Relaxed structures: Na12Au2CuAgO8

Biaxial strain was applied to Na12Au2CuAgO8 in the (001) plane. Positive strain is tensile. Indices refer to the conventional cell of the ordered crystal (Amm2). The atoms and the rest of the lattice relaxed, so that the only stress is the imposed one.

Na12Au2CuAgO8 (Amm2), -1% biaxial strain in the (001) plane, relaxed in PBE:
{"group": "Amm2", "cell": {"a": 4.581, "b": 13.574, "c": 13.917}, "sites": [["Ag", "2b", 0.5, 0, 0.667], ["Au", "4d", 0, 0.1681, 0.9996], ["Cu", "2b", 0.5, 0, 0.335], ["Na", "2a", 0, 0, 0.1546], ["Na", "2a", 0, 0, 0.8497], ["Na", "4d", 0, 0.1607, 0.3198], ["Na", "4d", 0, 0.1689, 0.6809], ["Na", "4e", 0.5, 0.1561, 0.4995], ["Na", "4e", 0.5, 0.1779, 0.1676], ["Na", "4e", 0.5, 0.1866, 0.8306], ["O", "4d", 0, 0.1623, 0.1446], ["O", "4d", 0, 0.1664, 0.8544], ["O", "4e", 0.5, 0.1334, 0.3372], ["O", "4e", 0.5, 0.1486, 0.6626]]}

Na12Au2CuAgO8 (Amm2), -2% biaxial strain in the (001) plane, relaxed in PBE:
{"group": "Amm2", "cell": {"a": 4.534, "b": 13.437, "c": 13.984}, "sites": [["Ag", "2b", 0.5, 0, 0.6665], ["Au", "4d", 0, 0.168, 0.9995], ["Cu", "2b", 0.5, 0, 0.3354], ["Na", "2a", 0, 0, 0.1548], ["Na", "2a", 0, 0, 0.8499], ["Na", "4d", 0, 0.1606, 0.3199], ["Na", "4d", 0, 0.1686, 0.681], ["Na", "4e", 0.5, 0.1574, 0.4996], ["Na", "4e", 0.5, 0.1773, 0.1679], ["Na", "4e", 0.5, 0.1864, 0.8302], ["O", "4d", 0, 0.1624, 0.1438], ["O", "4d", 0, 0.1664, 0.8549], ["O", "4e", 0.5, 0.1344, 0.3376], ["O", "4e", 0.5, 0.1495, 0.6622]]}

Na12Au2CuAgO8 (Amm2), -3% biaxial strain in the (001) plane, relaxed in PBE:
{"group": "Amm2", "cell": {"a": 4.488, "b": 13.3, "c": 14.055}, "sites": [["Ag", "2b", 0.5, 0, 0.6659], ["Au", "4d", 0, 0.1678, 0.9994], ["Cu", "2b", 0.5, 0, 0.3358], ["Na", "2a", 0, 0, 0.1555], ["Na", "2a", 0, 0, 0.85], ["Na", "4d", 0, 0.1606, 0.3202], ["Na", "4d", 0, 0.1683, 0.681], ["Na", "4e", 0.5, 0.1587, 0.4996], ["Na", "4e", 0.5, 0.1765, 0.1681], ["Na", "4e", 0.5, 0.1859, 0.8298], ["O", "4d", 0, 0.1624, 0.143], ["O", "4d", 0, 0.1664, 0.8555], ["O", "4e", 0.5, 0.1353, 0.338], ["O", "4e", 0.5, 0.1505, 0.6618]]}

Na12Au2CuAgO8 (Amm2), -3% biaxial strain in the (001) plane, other dimensions held, relaxed in PBE:
{"group": "Amm2", "cell": {"a": 4.488, "b": 13.3, "c": 13.854}, "sites": [["Ag", "2b", 0.5, 0, 0.6657], ["Au", "4d", 0, 0.1673, 0.9996], ["Cu", "2b", 0.5, 0, 0.3358], ["Na", "2a", 0, 0, 0.1578], ["Na", "2a", 0, 0, 0.8484], ["Na", "4d", 0, 0.1609, 0.3204], ["Na", "4d", 0, 0.1682, 0.6805], ["Na", "4e", 0.5, 0.1589, 0.4994], ["Na", "4e", 0.5, 0.1763, 0.1679], ["Na", "4e", 0.5, 0.1857, 0.83], ["O", "4d", 0, 0.1622, 0.1448], ["O", "4d", 0, 0.1661, 0.854], ["O", "4e", 0.5, 0.1352, 0.3378], ["O", "4e", 0.5, 0.1504, 0.6617]]}
